Orthorhombic LiGaBr4 from first principles

This crystal was derived from CuAlBr4 (Cmmm; itself made from CrBr2 by substitution) by replacing Cu by Li, then replacing Al by Ga.

Method
The geometry is from PBE+D3(BJ) (VASP, 520 eV cutoff) under symmetry constraints. Single-point runs followed with G0W0@PBE (VASP). Values from the machine-learned potential SevenNet-0+D3(BJ) follow a separate relaxation.

Computing times, on virtual CPUs of a shared server
Method | k-points | One run
PBE+D3(BJ) (VASP) | 4×4×7 | not given
r2SCAN (GPAW) | 4×4×7 | 2 min on 2 CPUs
PBE0 (VASP) | 2×2×4 | not given
G0W0@PBE (VASP) | 2×2×3 | not given
SevenNet-0+D3(BJ) | n/a | under 1 s on 1 CPU
One run is the wall time to compute the 6-atom cell from scratch, at fixed geometry with those k-points, plus any analysis of its bands, orbitals and charges, which differs between methods.

The G0W0@PBE gap is rough, as its k-mesh is coarse. The formation energy's elemental references include the Br2 molecule.

Structure
data_LiGaBr4
_symmetry_space_group_name_H-M 'Cmmm'
_symmetry_Int_Tables_number 65
_cell_length_a 8.404
_cell_length_b 9.348
_cell_length_c 3.835
_cell_angle_alpha 90
_cell_angle_beta 90
_cell_angle_gamma 90
loop_
_atom_site_label
_atom_site_fract_x
_atom_site_fract_y
_atom_site_fract_z
Ga1 0 0 0
Li1 0 0.5 0.5
Br1 0.2978 0 0
Br2 0 0.1889 0.5

Stability
At 0 K, PBE+D3(BJ) finds it unstable, with imaginary vibration at the zone centre (down to 63i cm⁻¹).

Properties
Property | Method and value
Band gap (eV) | PBE+D3(BJ) gives 1.12, G0W0@PBE gives 2.76
Formation energy (eV/atom) | PBE+D3(BJ) gives −1.181, SevenNet-0+D3(BJ) gives −1.213
Volume per atom (Å³) | PBE+D3(BJ) gives 25.10, SevenNet-0+D3(BJ) gives 25.64
Harmonic-mean electron mass (m_e) | PBE+D3(BJ) gives 0.275
Harmonic-mean hole mass (m_e) | PBE+D3(BJ) gives 1.09

In PBE+D3(BJ) the gap is direct; the valence edge is mainly Br p; the conduction edge is mainly Ga s and Br p.